Relaxed structures: ZrSSe

Biaxial strain was applied to a sheet of ZrSSe in its plane. Positive strain is tensile. Only the atoms relaxed in the strained cells.

A sheet of ZrSSe, +3% biaxial strain in its plane, relaxed in PBEsol (GPAW):
3
Lattice="1.8957 -3.2834 0 1.8957 3.2834 0 0 0 15.6238" pbc="T T F"
Se 0 0 6.333
Zr 1.896 1.094 7.92
S 1.896 -1.094 9.253
